Relaxed structures: Y2ZnIn

The outermost plane of In on both faces of a (110) film of Y2ZnIn was replaced by Al, Ga or Cd. The film has 12 atoms in its cell. They relaxed, at the in-plane lattice that an earlier step gave it.

A (110) film of Y2ZnIn, about 8 Å thick, relaxed in PBEsol:
12
Lattice="5.1286 0 0 0 7.2529 0 0 0 18.1285" pbc="T T F"
In 2.564 0 6.384
Y 0 1.813 6.55
Y 0 5.44 6.55
Zn 2.564 3.626 6.675
Zn 0 0 9.064
Y 2.564 1.784 9.064
In 0 3.626 9.064
Y 2.564 5.469 9.064
Zn 2.564 3.626 11.454
Y 0 1.813 11.578
Y 0 5.44 11.578
In 2.564 0 11.744

A (110) film of Y2ZnIn, about 8 Å thick, relaxed in r2SCAN:
12
Lattice="5.1286 0 0 0 7.2529 0 0 0 18.1285" pbc="T T F"
In 2.564 0 6.328
Y 0 1.819 6.485
Y 0 5.434 6.485
Zn 2.564 3.626 6.629
Zn 0 0 9.064
Y 2.564 1.78 9.064
In 0 3.626 9.064
Y 2.564 5.473 9.064
Zn 2.564 3.626 11.5
Y 0 1.819 11.644
Y 0 5.434 11.644
In 2.564 0 11.801

A (110) film of Y2ZnIn, about 8 Å thick, with Al for the outermost In, relaxed in PBEsol:
12
Lattice="5.1286 0 0 0 7.2529 0 0 0 18.3601" pbc="T T F"
Al 2.564 0 6.619
Y 0 1.775 6.682
Y 0 5.478 6.682
Zn 2.564 3.626 6.809
Zn 0 0 9.18
Y 2.564 1.766 9.18
In 0 3.626 9.18
Y 2.564 5.487 9.18
Zn 2.564 3.626 11.551
Al 2.564 0 11.741
Y 0 1.775 11.678
Y 0 5.478 11.678

A (110) film of Y2ZnIn, about 8 Å thick, with Al for the outermost In, relaxed in r2SCAN:
12
Lattice="5.1286 0 0 0 7.2529 0 0 0 18.3601" pbc="T T F"
Al 2.564 0 6.57
Y 0 1.78 6.615
Y 0 5.472 6.615
Zn 2.564 3.626 6.764
Zn 0 0 9.18
Y 2.564 1.763 9.18
In 0 3.626 9.18
Y 2.564 5.49 9.18
Zn 2.564 3.626 11.596
Y 0 1.78 11.745
Y 0 5.472 11.745
Al 2.564 0 11.79

A (110) film of Y2ZnIn, about 8 Å thick, with Ga for the outermost In, relaxed in PBEsol:
12
Lattice="5.1286 0 0 0 7.2529 0 0 0 18.3601" pbc="T T F"
Ga 2.564 0 6.69
Y 0 1.758 6.687
Y 0 5.495 6.687
Zn 2.564 3.626 6.805
Zn 0 0 9.18
Y 2.564 1.767 9.18
In 0 3.626 9.18
Y 2.564 5.486 9.18
Zn 2.564 3.626 11.555
Ga 2.564 0 11.67
Y 0 1.758 11.673
Y 0 5.495 11.673

A (110) film of Y2ZnIn, about 8 Å thick, with Ga for the outermost In, relaxed in r2SCAN:
12
Lattice="5.1286 0 0 0 7.2529 0 0 0 18.3601" pbc="T T F"
Ga 2.564 0 6.645
Y 0 1.764 6.621
Y 0 5.488 6.621
Zn 2.564 3.626 6.753
Zn 0 0 9.18
Y 2.564 1.767 9.18
In 0 3.626 9.18
Y 2.564 5.486 9.18
Zn 2.564 3.626 11.607
Ga 2.564 0 11.715
Y 0 1.764 11.739
Y 0 5.488 11.739

A (110) film of Y2ZnIn, about 8 Å thick, with Cd for the outermost In, relaxed in PBEsol:
12
Lattice="5.1286 0 0 0 7.2529 0 0 0 18.3601" pbc="T T F"
Cd 2.564 0 6.575
Y 0 1.809 6.684
Y 0 5.444 6.684
Zn 2.564 3.626 6.808
Zn 0 0 9.18
Y 2.564 1.76 9.18
In 0 3.626 9.18
Y 2.564 5.493 9.18
Zn 2.564 3.626 11.552
Y 0 1.809 11.676
Y 0 5.444 11.676
Cd 2.564 0 11.785

A (110) film of Y2ZnIn, about 8 Å thick, with Cd for the outermost In, relaxed in r2SCAN:
12
Lattice="5.1286 0 0 0 7.2529 0 0 0 18.3601" pbc="T T F"
Cd 2.564 0 6.526
Y 0 1.815 6.6
Y 0 5.438 6.6
Zn 2.564 3.626 6.759
Zn 0 0 9.18
Y 2.564 1.755 9.18
In 0 3.626 9.18
Y 2.564 5.498 9.18
Zn 2.564 3.626 11.601
Cd 2.564 0 11.834
Y 0 1.815 11.76
Y 0 5.438 11.76
